Crystal record: Nb3Cu2Al4 (C2/m)

This crystal was modelled from Ti3Cu2Al4 (C2/m) by replacing Ti by Nb.

We optimised the atoms and lattice with plane-wave r2SCAN in VASP, keeping the symmetry. For comparison we relaxed it with PBEsol (VASP) and the machine-learned potential PET-OMAD-S.

Computing times, on virtual CPUs of a shared AMD EPYC server
Method | k-points | One run
r2SCAN (VASP) | 9×9×5 | not given
r2SCAN (GPAW) | 9×9×5 | 7.5 min on 8 CPUs
PBEsol (VASP) | 9×9×5 | not given
PET-OMAD-S | n/a | under 1 s on 1 CPU
One run is the wall time to compute the 9-atom cell from scratch, at fixed geometry with those k-points, plus any analysis of its bands, orbitals and charges, which differs between methods.

A machine-learned potential finds that this structure, once disturbed, distorts and gains at least 28 meV per atom. The density of states is a broadened average over interpolated bands, and can be 20% or more from the value at the Fermi level itself.

The crystal is monoclinic (C2/m). Its primitive cell in extended XYZ format, in Å:
9
Lattice="4.7082 -2.1142 0.0886 4.7082 2.1142 0.0886 -3.9507 0 6.8578" pbc="T T T"
Al -0.877 0 2.744
Al 6.343 0 4.291
Al -1.029 0 6.508
Al 6.495 0 0.527
Nb 0 0 0
Nb 1.925 0 2.311
Nb 3.541 0 4.724
Cu 0.749 0 4.937
Cu 4.716 0 2.098

Property | r2SCAN | PBEsol | PET-OMAD-S
Formation energy (eV/atom) | −0.261 | −0.217 | −0.220
Volume per atom (Å³) | 15.33 | 15.16 | 15.18
Bulk modulus (GPa) | n/a | n/a | 140
Density of states at E_F (states/eV per atom) | 0.50 | 0.59 | n/a

It has no band gap in r2SCAN, and the states at the Fermi level are mainly Nb d.

At 0 K, PET-OMAD-S finds it unstable, with imaginary vibration in a supercell of 72 atoms (down to 64i cm⁻¹).